Relaxed structures from a DFT study of Ga on Zr's site in Pb2ZrTiO6 (R3m)

They can include metastable forms and reference structures, such as a clean host or a free molecule. Learned potentials proposed many of the starting structures, and made any amorphous part.

A periodic cell (GaO36Pb12Ti6Zr5, charge -1), relaxed in DD-RSH-CAM:
60
Lattice="5.7339 -6.621 -4.7477 -2.867 8.2762 -4.7477 5.7339 6.621 4.7477" pbc="T T T"
O 4.223 2.412 -7.682
Ti 2.849 1.652 -6.228
O 5.747 -1.695 -5.294
O 4.298 0.839 -5.345
O 2.878 3.311 -5.338
O 7.122 5.734 -5.343
O 4.321 5.761 -5.347
O 1.432 5.857 -5.289
Pb 2.904 -1.593 -4.678
Pb 0.015 3.288 -4.686
Pb 5.755 3.343 -4.733
Zr 5.784 0.005 -3.856
Zr 2.86 4.98 -3.864
Zr 8.623 5.034 -3.927
O 1.439 9.069 -2.96
O 7.256 -0.959 -2.868
O 4.232 -0.8 -2.884
O 5.764 1.761 -2.887
O 1.342 4.083 -2.878
O 4.416 4.138 -2.893
O 7.14 4.062 -2.912
O 2.849 6.735 -2.884
O 8.558 6.723 -2.875
O 4.188 9.069 -2.874
O 7.234 9.071 -2.87
Pb 5.967 -3.384 -2.43
Pb 8.638 1.95 -2.425
Pb 5.764 6.61 -2.381
Pb 0.026 6.892 -2.444
Pb 2.856 1.567 -2.325
Ti 2.865 -1.712 -1.459
Ti 5.733 3.307 -1.498
Ti 0.023 3.356 -1.464
Ti 2.919 8.248 -1.475
Ti 8.586 -1.535 -1.445
O 1.415 2.46 -0.57
O 4.36 2.512 -0.594
O 7.188 2.522 -0.577
O 10.042 2.484 -0.572
O 5.75 4.982 -0.594
O 1.422 7.474 -0.606
O 4.304 7.476 -0.573
O 7.184 7.46 -0.573
O 2.829 9.908 -0.61
O 8.601 -0.029 -0.515
O 2.874 0.064 -0.54
O 4.379 12.461 -0.479
Pb 0.054 0.115 0.023
Pb 5.592 0.053 0.012
Pb 2.843 4.733 0.023
Ga 2.8 1.54 0.852
Zr 8.577 1.697 0.926
Zr 5.703 6.562 0.931
O 2.883 3.221 1.734
O 8.627 3.449 1.903
O 4.208 5.636 1.887
O 7.276 5.8 1.885
O 5.724 8.338 1.851
O 4.329 10.629 1.86
Pb 5.319 3.098 2.219
